Relaxed structures: ScB2

Shear strain was applied to ScB2 between [11-20] and [1-100]. The strain is the decrease of the right angle between them, in hundredths of a radian. Only the atoms relaxed in the strained cells.

ScB2 (P6/mmm), +0.75% shear strain between [11-20] and [1-100], relaxed in PBEsol (our DFT code):
{"group": "P2/m", "cell": {"a": 3.116, "b": 3.483, "c": 3.127, "beta": 119.68}, "sites": [["B", "2n", 0.3333, 0.5, 0.6666], ["Sc", "1a", 0, 0, 0]]}

ScB2 (P6/mmm), +0.75% shear strain between [11-20] and [1-100], relaxed in LDA (GPAW):
{"group": "P2/m", "cell": {"a": 3.087, "b": 3.448, "c": 3.097, "beta": 119.68}, "sites": [["B", "2n", 0.3333, 0.5, 0.6666], ["Sc", "1a", 0, 0, 0]]}

ScB2 (P6/mmm), +0.75% shear strain between [11-20] and [1-100], relaxed in r2SCAN (our DFT code):
{"group": "P2/m", "cell": {"a": 3.133, "b": 3.524, "c": 3.143, "beta": 119.68}, "sites": [["B", "2n", 0.3333, 0.5, 0.6664], ["Sc", "1a", 0, 0, 0]]}

ScB2 (P6/mmm), +1.5% shear strain between [11-20] and [1-100], relaxed in PBEsol (our DFT code):
{"group": "P2/m", "cell": {"a": 3.106, "b": 3.483, "c": 3.127, "beta": 119.35}, "sites": [["B", "2n", 0.3333, 0.5, 0.6665], ["Sc", "1a", 0, 0, 0]]}

ScB2 (P6/mmm), +1.5% shear strain between [11-20] and [1-100], relaxed in LDA (GPAW):
{"group": "P2/m", "cell": {"a": 3.077, "b": 3.448, "c": 3.097, "beta": 119.35}, "sites": [["B", "2n", 0.3333, 0.5, 0.6666], ["Sc", "1a", 0, 0, 0]]}

ScB2 (P6/mmm), +1.5% shear strain between [11-20] and [1-100], relaxed in r2SCAN (our DFT code):
{"group": "P2/m", "cell": {"a": 3.123, "b": 3.524, "c": 3.143, "beta": 119.35}, "sites": [["B", "2n", 0.3333, 0.5, 0.6662], ["Sc", "1a", 0, 0, 0]]}

ScB2 (P6/mmm), +2.25% shear strain between [11-20] and [1-100], relaxed in PBEsol (our DFT code):
{"group": "P2/m", "cell": {"a": 3.096, "b": 3.483, "c": 3.127, "beta": 119.03}, "sites": [["B", "2n", 0.3332, 0.5, 0.6665], ["Sc", "1a", 0, 0, 0]]}

ScB2 (P6/mmm), +2.25% shear strain between [11-20] and [1-100], relaxed in LDA (GPAW):
{"group": "P2/m", "cell": {"a": 3.067, "b": 3.448, "c": 3.097, "beta": 119.03}, "sites": [["B", "2n", 0.3332, 0.5, 0.6666], ["Sc", "1a", 0, 0, 0]]}

ScB2 (P6/mmm), +2.25% shear strain between [11-20] and [1-100], relaxed in r2SCAN (our DFT code):
{"group": "P2/m", "cell": {"a": 3.112, "b": 3.524, "c": 3.143, "beta": 119.03}, "sites": [["B", "2n", 0.3332, 0.5, 0.666], ["Sc", "1a", 0, 0, 0]]}
